Gd4PdPt3Bi4 (P-43m)

Gd4PdPt3Bi4 was built from GdPdBi (F-43m) by replacing 75% of the Pd by Pt in an ordered pattern.

How was it computed?
The geometry is from PBEsol (420 eV cutoff) under symmetry constraints. Values from the hybrid HSE06 and the machine-learned potential PET-OMat-S follow a separate relaxation.

Computing times, on virtual CPUs of a shared Intel Xeon server
Method | k-points | One run
PBEsol | 5×5×5 | 3 min on 1 CPU
r2SCAN | 5×5×5 | 3 min on 1 CPU
HSE06 | 5×5×5 | 2.2 min on 16 CPUs
PET-OMat-S | n/a | under 1 s on 1 CPU
One run is the wall time to compute the 12-atom cell from scratch, at fixed geometry with those k-points, plus any analysis of its bands, orbitals and charges, which differs between methods.

PBEsol: Without U the 4f levels lie too near the Fermi level. HSE06: An open 4f shell can settle in one of several states, which need not be the lowest. HSE06 tends to make a metal's bands too wide and its moments too large, so a GGA is often nearer to measurement. Bulk Gd4PdPt3Bi4 was computed with parallel spins. At its relaxed geometry under PBEsol, the lower of two antiparallel starts ends within 15 meV per magnetic atom, so the true order is left open.

What does the calculation predict?
Formation energy (eV/atom): PBEsol gives −1.018, HSE06 gives −1.187, PET-OMat-S gives −0.963
Spin moment per atom (μB): PBEsol gives 2.33, HSE06 gives 2.33
Volume per atom (Å³): PBEsol gives 24.86, HSE06 gives 25.40, PET-OMat-S gives 26.03
Bulk modulus (GPa): PBEsol gives 93, PET-OMat-S gives 81

It has no band gap in PBEsol. It has none in HSE06 either.

What is known of its stability?
At 0 K, PBEsol finds no imaginary vibration at the zone centre.

Where are the atoms?
The crystal is cubic (P-43m). Its primitive cell in extended XYZ format, in Å:
12
Lattice="-6.6821 0 0 0 0 6.6821 0 6.6821 0" pbc="T T T"
Pt -1.671 5.012 5.012
Pt -5.012 1.671 5.012
Pt -5.012 5.012 1.671
Pd -1.671 1.671 1.671
Gd -6.673 6.673 6.673
Gd -6.673 3.35 3.35
Gd -3.35 3.35 6.673
Gd -3.35 6.673 3.35
Bi -3.331 3.331 3.331
Bi -3.331 0.01 0.01
Bi -0.01 0.01 3.331
Bi -0.01 3.331 0.01